Relaxed structures: Mg2Ge

In Mg2Ge, every Ge atom was replaced by Si or Sn. Each began in the structure of Mg2Ge, and the atoms and the lattice relaxed within its symmetry.

Mg2Si (Fm-3m), held on the lattice of Mg2Ge, relaxed in PBE (GPAW):
{"group": "Fm-3m", "cell": {"a": 6.421}, "sites": [["Mg", "8c", 0.25, 0.25, 0.25], ["Si", "4a", 0, 0, 0]]}
